Relaxed structures: SnS2

In SnS2, a fraction x of the S atoms was replaced by Se. Every composition used one cell of 12 atoms with 8 of these sites, and the atoms and the lattice relaxed.

SnS2 (Fdd2), relaxed in PBEsol (VASP):
{"group": "Fdd2", "cell": {"a": 8.106, "b": 8.109, "c": 10.045}, "sites": [["S", "16b", 0.0039, 0.2462, 0.875], ["Sn", "8a", 0, 0, 0.25]]}

SnS2 (Fdd2), relaxed in r2SCAN (VASP):
{"group": "Fdd2", "cell": {"a": 8.368, "b": 8.378, "c": 9.894}, "sites": [["S", "16b", 0.0027, 0.247, 0.375], ["Sn", "8a", 0, 0, 0.25]]}

SnS2 (Fdd2), relaxed in LDA (CP2K) (doubtful: it relaxed to a cell whose proportions differ from the given one's by over 8%):
{"group": "Fdd2", "cell": {"a": 7.629, "b": 7.642, "c": 10.323}, "sites": [["S", "16b", 0.013, 0.2374, 0.875], ["Sn", "8a", 0, 0, 0.25]]}

Sn2SeS3 (P1), relaxed in PBEsol (VASP):
12
Lattice="-2.8586 2.867 5.0592 2.9605 -2.8666 5.1222 5.8235 5.7379 0.0635" pbc="T T T"
S 1.489 1.386 1.311
S 4.361 4.256 1.297
Se 1.492 -1.268 3.834
Se 1.494 4.467 3.834
S 4.405 1.386 3.865
S 4.408 7.122 3.866
Sn 2.97 2.86 5.13
Sn 2.972 8.596 5.131
S 1.5 1.387 6.356
S 4.452 4.255 6.433
Sn 2.981 -0.008 7.66
Sn 2.983 5.728 7.66

Sn4Se5S3 (P1), relaxed in PBEsol (VASP):
12
Lattice="-2.9362 2.8551 5.2087 2.9386 -2.8874 5.2301 5.8827 5.7505 -0.0183" pbc="T T T"
Sn 5.885 5.732 0.025
S 1.474 1.412 1.326
S 4.415 4.303 1.309
Sn 0.004 2.861 2.598
Se 1.505 4.493 3.845
Se 1.483 -1.302 3.936
Se 4.416 1.267 3.895
Se 4.46 6.998 3.944
Sn 2.951 2.892 5.195
Se 1.328 1.423 6.499
S 4.434 4.31 6.486
Sn 2.956 5.717 7.786

Sn4Se5S3 (P1), relaxed in r2SCAN (VASP):
12
Lattice="-3.053 2.9683 5.1119 3.0548 -3.0068 5.1351 6.1049 5.9721 -0.0211" pbc="T T T"
Sn 6.112 5.952 0.016
S 1.444 1.467 1.297
S 4.679 4.467 1.282
Sn 0.002 2.963 2.544
Se 4.587 1.422 3.828
Se 1.545 4.557 3.782
Se 4.601 7.366 3.844
Se 1.542 -1.458 3.874
Sn 3.062 3.004 5.101
Se 1.486 1.476 6.384
S 4.509 4.477 6.368
Sn 3.067 5.942 7.644

Sn4Se5S3 (P1), relaxed in LDA (CP2K):
12
Lattice="-2.8053 2.7623 5.2632 2.8083 -2.7916 5.2841 5.6241 5.5646 -0.017" pbc="T T T"
Sn 5.617 5.55 0.031
S 1.476 1.366 1.332
S 4.145 4.162 1.32
Sn 0.01 2.771 2.619
Se 4.229 1.172 3.943
Se 1.456 4.395 3.885
Se 1.401 -1.206 3.98
Se 4.261 6.728 3.979
Sn 2.829 2.797 5.26
Se 1.206 1.381 6.573
S 4.311 4.171 6.562
Sn 2.822 5.531 7.86

Sn4Se7S (P1), relaxed in r2SCAN (VASP):
12
Lattice="-3.0055 3.0492 5.1903 3.0469 -3.0474 5.2133 6.0513 6.0956 0.0252" pbc="T T T"
Se 1.591 1.509 1.282
Se 4.477 4.563 1.33
Sn 0.031 3.041 2.58
Sn 6.025 3.04 2.656
Se 1.511 -1.495 3.926
S 4.547 1.61 3.937
Se 1.546 4.614 3.889
Se 4.561 7.562 3.906
Sn 3.06 3.048 5.202
Sn 3.049 9.131 5.218
Se 1.502 1.5 6.479
Se 4.594 4.556 6.563

Sn4Se7S (P1), relaxed in LDA (CP2K):
12
Lattice="-2.7904 2.8194 5.3364 2.8212 -2.8195 5.3565 5.6236 5.6507 0.0204" pbc="T T T"
Se 1.635 1.4 1.331
Se 4.019 4.233 1.361
Sn 5.601 2.817 2.728
Se 1.396 -1.225 4.034
S 4.219 1.35 4.037
Se 1.428 4.438 4.002
Se 4.239 6.86 4.007
Sn -2.779 2.815 5.342
Sn 2.829 2.823 5.338
Se 1.233 1.369 6.636
Se 4.412 4.192 6.751
Sn 2.851 0.005 8.01

SnSe2 (Fdd2), relaxed in PBEsol (VASP):
{"group": "Fdd2", "cell": {"a": 8.206, "b": 8.233, "c": 10.751}, "sites": [["Se", "16b", 0.0139, 0.2367, 0.875], ["Sn", "8a", 0, 0, 0.2501]]}

SnSe2 (Fdd2), relaxed in r2SCAN (VASP):
{"group": "Fdd2", "cell": {"a": 8.602, "b": 8.608, "c": 10.489}, "sites": [["Se", "16b", 0.0038, 0.2464, 0.875], ["Sn", "8a", 0, 0, 0.25]]}

SnSe2 (Fdd2), relaxed in LDA (CP2K):
{"group": "Fdd2", "cell": {"a": 7.981, "b": 8.005, "c": 10.759}, "sites": [["Se", "16b", 0.0173, 0.2334, 0.875], ["Sn", "8a", 0, 0, 0.25]]}
